Crystal record: Ag2CdGeSSe3 (P1)

Ag2CdGeSSe3 was derived from Ag2HgGeSSe3 (Cm) by replacing Hg by Cd, then rearranging the S and Se atoms into a pattern of space group P1.

HSE06: hybrid DFT (VASP), gave the structure
r2SCAN: meta-GGA DFT (VASP), relaxed for itself
PET-OMAD-S: machine-learned potential, relaxed for itself

Computing times, on virtual CPUs of a shared Intel Xeon server
Method | k-points | One run
HSE06 (VASP) | 2×2×2 | 4.3 min on 16 CPUs
r2SCAN (VASP) | 4×4×3 | 4.4 min on 6 CPUs
mTASK (VASP) | 4×4×3 | 5.7 min on 6 CPUs
TPSSh (VASP) | 2×2×2 | 4.3 min on 16 CPUs
PET-OMAD-S | n/a | under 1 s on 1 CPU
One run is the wall time to compute the 16-atom cell from scratch, at fixed geometry with those k-points, plus any analysis of its bands, orbitals and charges, which differs between methods. Semilocal runs correct the energies, forces and stresses of HSE06 (VASP) for a coarse k-mesh, and a single run's time leaves them out.

The formation energy's elemental references include the S8 molecule. The HSE06 k-mesh is coarse, which can put its gap about 0.05 eV off.

Triclinic, P1 (No. 1), with a = 7.315 Å, b = 7.352 Å, c = 8.244 Å, α = 89.8°, β = 89.8°, γ = 68.3°
S (0.130, 0.137, 0.982), (0.578, 0.128, 0.763)
Se (0.628, 0.622, 0.489), (0.123, 0.129, 0.534), (0.625, 0.621, 0.032), (0.092, 0.632, 0.253), (0.637, 0.087, 0.255), (0.137, 0.588, 0.762)
Ge (0.247, 0.241, 0.763), (0.745, 0.740, 0.258)
Ag (0.732, 0.235, 0.522), (0.236, 0.770, 0.007), (0.241, 0.744, 0.507), (0.755, 0.231, 0.993)
Cd (0.244, 0.240, 0.254), (0.741, 0.747, 0.760)

Property | Method and value
Band gap (eV) | HSE06 gives 1.04, r2SCAN gives 0.38
Formation energy (eV/atom) | HSE06 gives −0.411, r2SCAN gives −0.381, PET-OMAD-S gives −0.276
Volume per atom (Å³) | HSE06 gives 25.75, r2SCAN gives 25.51, PET-OMAD-S gives 24.75
Bulk modulus (GPa) | PET-OMAD-S gives 55

In HSE06 the valence edge is mainly Se p and Ag d. Local-orbital PBEsol in the program SIESTA disagrees on the band gap, giving 0.00 eV. PBEsol in the program VASP disagrees on the band gap, giving 0.00 eV.

At 0 K, PET-OMAD-S finds no imaginary vibration at the zone centre.